Crystal record: In6P3As2Sb (P1)

The starting structure is that of InAs (F-43m), with 1/2 of the As replaced by P and 1/6 of the As replaced by Sb in one ordered arrangement.

The geometry is from r2SCAN (VASP, 450 eV cutoff). Single-point runs followed with the hybrid HSE06 (VASP). Values from PBEsol (VASP) follow a separate relaxation.

Computing times, on virtual CPUs of a shared Intel Xeon server
Method | k-points | One run
r2SCAN (VASP) | 6×4×6 | not given
r2SCAN (GPAW) | 6×4×6 | 13 min on 8 CPUs
PBEsol (VASP) | 6×4×6 | not given
r2SCAN+D3(BJ) (VASP) | 6×4×6 | not given
HSE06 (VASP) | 3×2×3 | not given
One run is the wall time to compute the 12-atom cell from scratch, at fixed geometry with those k-points, plus any analysis of its bands, orbitals and charges, which differs between methods.

To within 0.02 Å, the relaxed crystal has the higher symmetry Cm. In a test of crystals so near a higher symmetry, about one in twenty had stopped over 1 meV per atom short of its minimum. The formation energy's elemental references include orthorhombic P.

Property | r2SCAN | HSE06 | PBEsol
Band gap (eV) | 0.09 | 0.47 | 0.00
Formation energy (eV/atom) | −0.332 | n/a | −0.157
Volume per atom (Å³) | 28.09 | n/a | 27.75

The r2SCAN gap is so narrow that the bands may be crossed or inverted. The tight-binding model GFN1-xTB has no result, as it failed a test of convergence.

At 0 K, the machine-learned potential MACE-MPA-0+D3(BJ) finds no imaginary vibration in a supercell of 24 atoms.

data_In6P3As2Sb
_symmetry_space_group_name_H-M 'P1'
_symmetry_Int_Tables_number 1
_cell_length_a 4.299
_cell_length_b 7.449
_cell_length_c 11.367
_cell_angle_alpha 70.91
_cell_angle_beta 79.1
_cell_angle_gamma 90
loop_
_atom_site_label
_atom_site_fract_x
_atom_site_fract_y
_atom_site_fract_z
P1 0.9996 0.998 0.0007
P2 0.8314 0.1591 0.3372
P3 0.1677 0.8404 0.6648
As1 0.3317 0.671 0.3365
As2 0.6686 0.3308 0.6628
In1 0.4571 0.8078 0.0858
In2 0.7947 0.4527 0.4105
In3 0.1228 0.1206 0.7545
In4 0.9529 0.2662 0.094
In5 0.289 0.965 0.4221
In6 0.6336 0.6376 0.733
Sb1 0.5008 0.5007 0.9982